Relaxed structures: Ti2IrGe2

Films of Ti2IrGe2 with (100) faces were cut to different thicknesses. Each has the bulk's composition, and bare surfaces. Indices refer to the conventional cell of the ordered crystal (P4/mnc). The in-plane lattice was held at the bulk's, and all atoms relaxed.

Ti2IrGe2 (P4/mnc), relaxed in PBEsol:
{"group": "P4/mnc", "cell": {"a": 6.4, "c": 7.323}, "sites": [["Ge", "8g", 0.1353, 0.6353, 0.25], ["Ir", "4e", 0, 0, 0.3034], ["Ti", "8h", 0.1569, 0.3174, 0]]}

The (100) surface of Ti2IrGe2 (P4/mnc), 6.4 Å film, relaxed in r2SCAN:
20
Lattice="6.4151 0 0 0 7.4209 0 0 0 18.5384" pbc="T T F"
Ge 4.446 2.071 6.511
Ge 4.446 5.35 6.511
Ti 6.356 0 6.595
Ti 2.115 3.71 6.813
Ir 0.184 2.178 7.854
Ir 0.184 5.243 7.854
Ge 2.619 1.651 8.269
Ge 2.619 5.77 8.269
Ti 4.702 0 8.699
Ti 4.406 3.71 8.855
Ti 1.198 0 9.684
Ti 1.494 3.71 9.839
Ge 5.826 2.06 10.269
Ge 5.826 5.361 10.269
Ir 3.392 1.532 10.684
Ir 3.392 5.888 10.684
Ti 5.322 0 11.726
Ti 3.148 3.71 11.943
Ge 1.238 1.639 12.027
Ge 1.238 5.782 12.027

The (100) surface of Ti2IrGe2 (P4/mnc), 6.4 Å film, relaxed in PBEsol:
20
Lattice="6.4004 0 0 0 7.3232 0 0 0 18.5384" pbc="T T F"
Ge 4.441 2.065 6.512
Ge 4.441 5.258 6.512
Ti 6.381 0 6.641
Ti 2.123 3.662 6.816
Ir 0.171 2.166 7.871
Ir 0.171 5.157 7.871
Ge 2.604 1.614 8.257
Ge 2.604 5.709 8.257
Ti 4.702 0 8.704
Ti 4.363 3.662 8.872
Ti 1.163 0 9.666
Ti 1.501 3.662 9.834
Ge 5.804 2.047 10.281
Ge 5.804 5.276 10.281
Ir 3.372 1.496 10.667
Ir 3.372 5.828 10.667
Ti 5.323 0 11.723
Ti 3.181 3.662 11.897
Ge 1.241 1.596 12.026
Ge 1.241 5.727 12.026

The (100) surface of Ti2IrGe2 (P4/mnc), 9.6 Å film, relaxed in r2SCAN:
30
Lattice="6.4151 0 0 0 7.4209 0 0 0 21.7386" pbc="T T F"
Ge 4.228 2.228 6.562
Ge 4.228 5.193 6.562
Ti 1.914 3.71 6.793
Ti 1.134 0 7.001
Ir 0.008 2.175 7.755
Ir 0.008 5.246 7.755
Ge 2.471 1.769 8.438
Ge 2.471 5.652 8.438
Ti 4.441 0 8.509
Ti 4.125 3.71 8.999
Ti 1.02 0 9.704
Ti 1.144 3.71 9.785
Ge 5.52 1.833 10.03
Ge 5.52 5.587 10.03
Ir 3.208 1.549 10.869
Ir 3.208 5.872 10.869
Ge 0.895 1.833 11.708
Ge 0.895 5.587 11.708
Ti 5.395 0 12.034
Ti 5.271 3.71 11.954
Ti 2.291 3.71 12.74
Ti 1.974 0 13.229
Ge 3.944 1.769 13.3
Ge 3.944 5.652 13.3
Ir 6.408 2.175 13.984
Ir 6.408 5.246 13.984
Ti 5.281 0 14.738
Ti 4.501 3.71 14.946
Ge 2.188 2.228 15.176
Ge 2.188 5.193 15.176

The (100) surface of Ti2IrGe2 (P4/mnc), 9.6 Å film, relaxed in PBEsol:
30
Lattice="6.4004 0 0 0 7.3232 0 0 0 21.7386" pbc="T T F"
Ge 4.213 2.189 6.567
Ge 4.213 5.134 6.567
Ti 1.91 3.662 6.796
Ti 1.128 0 6.995
Ir 0.005 2.152 7.766
Ir 0.005 5.171 7.766
Ge 2.463 1.745 8.446
Ge 2.463 5.578 8.446
Ti 4.437 0 8.513
Ti 4.117 3.662 8.999
Ti 1.013 0 9.706
Ti 1.154 3.662 9.79
Ge 5.505 1.811 10.038
Ge 5.505 5.512 10.038
Ir 3.2 1.475 10.869
Ir 3.2 5.849 10.869
Ge 0.895 1.811 11.7
Ge 0.895 5.512 11.7
Ti 5.246 3.662 11.948
Ti 5.387 0 12.032
Ti 2.283 3.662 12.74
Ti 1.963 0 13.226
Ge 3.937 1.745 13.292
Ge 3.937 5.578 13.292
Ir 6.396 2.152 13.973
Ir 6.396 5.171 13.973
Ti 5.272 0 14.743
Ti 4.49 3.662 14.943
Ge 2.187 2.189 15.171
Ge 2.187 5.134 15.171

The (100) surface of Ti2IrGe2 (P4/mnc), 12.8 Å film, relaxed in r2SCAN:
40
Lattice="6.4151 0 0 0 7.4209 0 0 0 24.9388" pbc="T T F"
Ge 4.278 2.248 6.543
Ge 4.278 5.173 6.543
Ti 1.946 3.71 6.774
Ti 1.117 0 7.001
Ir 0.036 2.179 7.767
Ir 0.036 5.242 7.767
Ge 2.496 1.778 8.409
Ge 2.496 5.642 8.409
Ti 4.45 0 8.55
Ti 4.178 3.71 8.977
Ti 1.062 0 9.719
Ti 1.221 3.71 9.831
Ge 5.562 1.84 10.046
Ge 5.562 5.581 10.046
Ir 3.218 1.485 10.822
Ir 3.218 5.936 10.822
Ge 0.907 1.871 11.755
Ge 0.907 5.55 11.755
Ti 5.294 3.71 11.923
Ti 5.475 0 12.051
Ti 2.267 3.71 12.888
Ti 2.086 0 13.016
Ge 4.114 1.84 13.184
Ge 4.114 5.581 13.184
Ir 0.011 2.226 14.117
Ir 0.011 5.195 14.117
Ge 2.354 1.87 14.893
Ge 2.354 5.55 14.893
Ti 4.428 0 15.108
Ti 4.269 3.71 15.22
Ti 0.971 0 15.962
Ti 1.243 3.71 16.389
Ge 5.704 1.932 16.529
Ge 5.704 5.489 16.529
Ir 3.244 1.531 17.172
Ir 3.244 5.89 17.172
Ti 4.325 3.71 17.938
Ti 5.153 0 18.165
Ge 1.07 1.462 18.396
Ge 1.07 5.958 18.396

The (100) surface of Ti2IrGe2 (P4/mnc), 12.8 Å film, relaxed in PBEsol:
40
Lattice="6.4004 0 0 0 7.3232 0 0 0 24.9388" pbc="T T F"
Ge 4.262 2.202 6.554
Ge 4.262 5.121 6.554
Ti 1.944 3.662 6.781
Ti 1.121 0 6.996
Ir 0.036 2.154 7.778
Ir 0.036 5.169 7.778
Ge 2.49 1.754 8.425
Ge 2.49 5.569 8.425
Ti 4.454 0 8.545
Ti 4.169 3.662 8.983
Ti 1.058 0 9.725
Ti 1.221 3.662 9.834
Ge 5.546 1.813 10.053
Ge 5.546 5.51 10.053
Ir 3.212 1.447 10.829
Ir 3.212 5.876 10.829
Ge 0.904 1.847 11.753
Ge 0.904 5.476 11.753
Ti 5.276 3.662 11.92
Ti 5.459 0 12.056
Ti 2.259 3.662 12.882
Ti 2.076 0 13.019
Ge 4.104 1.814 13.186
Ge 4.104 5.509 13.186
Ir 0.012 2.215 14.11
Ir 0.012 5.109 14.11
Ge 2.346 1.849 14.886
Ge 2.346 5.475 14.886
Ti 4.422 0 15.105
Ti 4.259 3.662 15.214
Ti 0.969 0 15.956
Ti 1.254 3.662 16.394
Ge 5.691 1.907 16.514
Ge 5.691 5.416 16.514
Ir 3.236 1.508 17.161
Ir 3.236 5.816 17.161
Ti 4.321 3.662 17.943
Ti 5.144 0 18.158
Ge 1.062 1.459 18.385
Ge 1.062 5.864 18.385
